Al5N2As3 (R3m)

This crystal was derived from Al5N2P3 (R3m; itself made from AlP by substitution) by replacing P by As.

Method
We optimised the atoms and lattice with plane-wave r2SCAN in our DFT code, keeping the symmetry. For comparison we relaxed it with PBEsol (our DFT code), the machine-learned potential PET-MAD-S 1.6 and GAM (VASP).

Computing times, on virtual CPUs of a shared AMD EPYC server
Method | k-points | One run
r2SCAN (our DFT code) | 11×11×11 | 3.9 min on 1 CPU
PBEsol (our DFT code) | 11×11×11 | 3.4 min on 1 CPU
GAM (VASP) | 11×11×11 | not given
LAK (VASP) | 11×11×11 | not given
HSEsol (our DFT code) | 10×10×10 | 2.4 min on 16 CPUs
HSE06 (VASP) | 10×10×10 | not given
PET-MAD-S 1.6 | n/a | under 1 s on 1 CPU
One run is the wall time to compute the 10-atom cell from scratch, at fixed geometry with those k-points, plus any analysis of its bands, orbitals and charges, which differs between methods. HSE06 (VASP) takes its exact exchange from every second k-point along each axis.

GAM is a nonseparable gradient functional of the Minnesota family, made for molecules, including those with transition metals. The density of states is a broadened average over interpolated bands, and can be 20% or more from the value at the Fermi level itself.

Structure
Trigonal, R3m (No. 160, hexagonal axes), with a = 3.642 Å, c = 45.412 Å
N 3a (0, 0, 0.7529), 3a (0, 0, 0.5483)
Al 3a (0, 0, 0.9995), 3a (0, 0, 0.4087), 3a (0, 0, 0.7945), 3a (0, 0, 0.2039), 3a (0, 0, 0.5898)
As 3a (0, 0, 0.3553), 3a (0, 0, 0.1507), 3a (0, 0, 0.9462)

Properties
Formation energy (eV/atom): r2SCAN gives −0.566, PBEsol gives −0.429, PET-MAD-S 1.6 gives −0.565, GAM gives 0.300
Volume per atom (Å³): r2SCAN gives 17.39, PBEsol gives 17.32, PET-MAD-S 1.6 gives 17.41, GAM gives 18.13
Bulk modulus (GPa): PET-MAD-S 1.6 gives 93
Density of states at E_F (states/eV per atom): r2SCAN gives 0.06, PBEsol gives 0.10, GAM gives 0.08
Highest phonon at Γ (cm⁻¹): r2SCAN gives 699, PBEsol gives 668, PET-MAD-S 1.6 gives 719

It has no band gap in r2SCAN. It has none in HSEsol or HSE06 either.

Stability
At 0 K, r2SCAN finds no imaginary vibration at the zone centre.